Crystal record: Eu2RuIrGe2 (Pmc21)

The starting structure is that of Ce2IrRhGe2 (Pmc21), with Ce replaced by Eu, and Rh replaced by Ru.

Method
VASP relaxed the atoms and the lattice in PBE+U, with PBE PAW potentials (Ge_d, Ru_pv, Eu, Ir), a 520 eV cutoff, Gaussian smearing of 0.1 eV, U = 6 eV on Eu f and 6×4×4 k-points along the computed cell's own vectors. The spins are collinear and spin–orbit coupling is left out, so no moment has an orbital part. An atom's moment is the part within a sphere round it, so the atoms' moments needn't add up to the cell's. In a test, a search of spin orders like the one below ended with antiparallel spins for three in four known antiferromagnets, and with parallel ones for seven in eight ferromagnets.

Computing times, on virtual CPUs of a shared Intel Xeon server
Method | k-points | Work | Runs | Total CPU time
PBE+U (VASP) | 6×4×4 | 1 cell of 12 atoms, relaxed | 8 | 76 h
A total includes any relaxation, mostly from another method's geometry, and further runs for band edges, spin states, other properties or references, whose cells and meshes can differ.

The PBE+U formation energy is against the pure elements, each relaxed by the same method, and has no fitted corrections. In a test on known compounds, such values lay typically 0.05 eV per atom from measured enthalpies, and over 0.18 in one case of ten. It doesn't show whether the crystal is stable against other compounds.

Structure
The crystal is orthorhombic, Pmc21 (No. 26), with a = 4.514 Å, b = 7.165 Å, c = 7.572 Å. These and the sites are of the conventional cell, and the computed one has 12 atoms.

Element | Site | Position | Spin moment in PBE+U (μB)
Ge | 2b | 1/2, 0.6459, 0.1890 | 0.00
Ge | 2a | 0, 0.1385, 0.3127 | 0.00
Ru | 2a | 0, 0.1800, 0.6414 | −0.03
Eu | 2b | 1/2, 0.0734, 0.0142 | 6.72
Eu | 2a | 0, 0.5762, 0.4901 | 6.72
Ir | 2b | 1/2, 0.3233, 0.3527 | −0.01

Results
Property | Method and value
Net spin moment of the 12-atom cell | PBE+U gives 28.55 μB
Formation energy | PBE+U gives −0.450 eV/atom
Volume | PBE+U gives 20.41 Å³ per atom

In PBE+U the state given has parallel spins, and no gap or one of under 0.1 eV. Its spins started with sizes of 7 μB on Eu. The crystal was first relaxed from a start with parallel spins, and two other patterns of signs were then tried at that geometry. The first state is the one given. The nearest other had antiparallel spins that cancel, and lay 1 meV per atom of Eu above it. So small a difference leaves the true order open. The relaxation kept the symmetry of the atoms and their starting spins. Any distortions of under 0.02 Å were then averaged out.